Crystal record: Sb2SeS2 (Pnma)

This crystal was built from Sb2Se3 (Pnma) by replacing 66.7% of the Se by S in an ordered pattern.

How was it computed?
The geometry is from PBE+D3(BJ) (VASP, 370 eV cutoff) under symmetry constraints. Single-point runs followed with the hybrid PBE0 (VASP).

Computing times, on virtual CPUs of a shared server
Method | k-points | One run
PBE+D3(BJ) (VASP) | 2×5×2 | 3.8 min on 1 CPU
r2SCAN+D3(BJ) (VASP) | 2×5×2 | 5.5 min on 2 CPUs
PBE0 (VASP) | 1×3×1 | 2 min on 4 CPUs
One run is the wall time to compute the 20-atom cell from scratch, at fixed geometry with those k-points, plus any analysis of its bands, orbitals and charges, which differs between methods.

The formation energy's elemental references include the S8 molecule.

Where are the atoms?
The crystal is orthorhombic (Pnma). Its primitive cell in POSCAR format:
Sb2SeS2
1.0
11.4105 0 0
0 3.8865 0
0 0 10.9811
S Se Sb
8 4 8
Direct
0.9546 0.75 0.1282
0.0454 0.25 0.8718
0.5454 0.25 0.6282
0.4546 0.75 0.3718
0.6211 0.75 0.0568
0.3789 0.25 0.9432
0.8789 0.25 0.5568
0.1211 0.75 0.4432
0.2203 0.25 0.1965
0.7797 0.75 0.8035
0.2797 0.75 0.6965
0.7203 0.25 0.3035
0.1521 0.75 0.0295
0.8479 0.25 0.9705
0.3479 0.25 0.5295
0.6521 0.75 0.4705
0.0201 0.25 0.3295
0.9799 0.75 0.6705
0.4799 0.75 0.8295
0.5201 0.25 0.1705

What is known of its stability?
At 0 K, the machine-learned potential MACE-MPA-0+D3(BJ) finds no imaginary vibration in a supercell of 80 atoms.

What does the calculation predict?
Property | Method and value
Band gap (eV) | PBE+D3(BJ) gives 0.94, PBE0 gives 2.19
Formation energy (eV/atom) | PBE+D3(BJ) gives −0.344
Volume per atom (Å³) | PBE+D3(BJ) gives 24.35

In PBE+D3(BJ) the gap is direct; the valence edge is mainly Se p and S p.

What has been measured?
The measured band gap is 1.42 eV (Yang et al., 2015; one of 2 reports), while PBE0 gives 2.19 eV.